Crystal record: Zr10NbW (P-1)

Zr10NbW was modelled from Zr5Mo (C2/m) by replacing 50% of the Mo by W in an ordered pattern, then replacing Mo by Nb.

r2SCAN: meta-GGA DFT (our DFT code), gave the structure
HSE06: hybrid DFT (our DFT code), at the r2SCAN geometry
PBEsol: plane-wave DFT (our DFT code), relaxed for itself

Computing times, on virtual CPUs of a shared AMD EPYC server
Method | k-points | One run
r2SCAN (our DFT code) | 7×6×5 | 2 min on 2 CPUs
r2SCAN (VASP) | 7×6×5 | not given
PBEsol (our DFT code) | 7×6×5 | 2.3 min on 1 CPU
OFR2 (VASP) | 7×6×5 | not given
r2SCAN (our DFT code, second run) | 7×6×5 | 69 s on 2 CPUs
HSE06 (our DFT code) | 7×6×5 | 1.8 min on 12 CPUs
HSE12s (our DFT code) | 7×6×5 | 1.9 min on 12 CPUs
One run is the wall time to compute the 12-atom cell from scratch, at fixed geometry with those k-points, plus any analysis of its bands, orbitals and charges, which differs between methods.

HSE06 tends to make a metal's bands too wide and its moments too large, so a GGA is often nearer to measurement. The density of states is a broadened average over interpolated bands, and can be 20% or more from the value at the Fermi level itself.

The crystal is triclinic (P-1). Its primitive cell in POSCAR format:
Zr10NbW
1.0
5.5537 1.7687 0.0078
0.0028 7.0643 0.0169
3.0648 -1.7469 6.7658
Zr W Nb
10 1 1
Direct
0.0086 0.9823 0.9812
0.9914 0.5177 0.0188
0.4827 0.9375 0.1935
0.4854 0.4183 0.1835
0.5146 0.0817 0.8165
0.5173 0.5625 0.8065
0.0568 0.1658 0.6531
0.0504 0.6304 0.6395
0.9496 0.8696 0.3605
0.9432 0.3342 0.3469
0.5 0.25 0.5
0.5 0.75 0.5

Property | Method and value
Formation energy (eV/atom) | r2SCAN gives 0.079, PBEsol gives 0.052
Volume per atom (Å³) | r2SCAN gives 22.12, PBEsol gives 21.08
Bulk modulus (GPa) | PBEsol gives 101
Density of states within 0.4 eV of E_F (states/eV per atom) | r2SCAN gives 1.32, HSE06 gives 1.07, PBEsol gives 1.42
Shear modulus (GPa) | PBEsol gives 32
Debye temperature from elasticity (K) | PBEsol gives 245

It has no band gap in r2SCAN, and the states at the Fermi level are mainly Zr d. It has none in HSE06 or HSE12s either.

At 0 K, PBEsol finds a vibration that is very soft or unstable. In r2SCAN it is unstable against its elements.